Tetragonal Li3GaTe4 from first principles

This crystal was built from Ag3GaTe4 (I-42m) by replacing Ag by Li.

Method
Our DFT code relaxed the cell in r2SCAN, with our DFT code's soft PAW datasets, plane waves to 500 eV, Gaussian smearing of 0.1 eV. A copy was also relaxed with the hybrid HSE06 (our DFT code), PBEsol (our DFT code) and the machine-learned potential PET-OMat-S.

Computing times, on virtual CPUs of a shared AMD EPYC server
Method | k-points | One run
r2SCAN (our DFT code) | 8×8×8 | 1.7 min on 1 CPU
PBEsol (our DFT code) | 8×8×8 | 76 s on 1 CPU
MS1 (VASP) | 8×8×8 | not given
HSE06 (our DFT code) | 7×7×7 | 65 s on 8 CPUs
PET-OMat-S | n/a | under 1 s on 1 CPU
One run is the wall time to compute the 8-atom cell from scratch, at fixed geometry with those k-points, plus any analysis of its bands, orbitals and charges, which differs between methods.

The cell's proportions changed by 31% as it relaxed. A machine-learned potential finds that this structure, once disturbed, distorts and gains at least 118 meV per atom. HSE06 tends to make a metal's bands too wide and its moments too large, so a GGA is often nearer to measurement. The density of states is a broadened average over interpolated bands, and can be 20% or more from the value at the Fermi level itself.

Structure
The crystal is tetragonal (I-42m). Its primitive cell in extended XYZ format, in Å:
8
Lattice="-2.8354 2.8354 7.2811 2.8354 -2.8354 7.2811 2.8354 2.8354 -7.2811" pbc="T T T"
Ga 0 0 7.281
Li 0 0 0
Li 2.835 0 3.641
Li 0 2.835 3.641
Te 1.412 -1.412 5.591
Te 1.424 1.424 1.69
Te -1.412 1.412 5.591
Te 1.412 1.412 8.971

Properties
Property | Method and value
Formation energy (eV/atom) | r2SCAN gives −0.611, HSE06 gives −0.570, PBEsol gives −0.472, PET-OMat-S gives −0.517
Volume per atom (Å³) | r2SCAN gives 29.27, HSE06 gives 28.87, PBEsol gives 27.94, PET-OMat-S gives 29.57
Density of states at E_F (states/eV per atom) | r2SCAN gives 0.46, HSE06 gives 0.33, PBEsol gives 0.42
Highest phonon at Γ (cm⁻¹) | PBEsol gives 432, PET-OMat-S gives 382

It has no band gap in r2SCAN, and the states at the Fermi level are mainly Te p. It has none in HSE06 either.

Stability
At 0 K, r2SCAN finds it unstable against strain.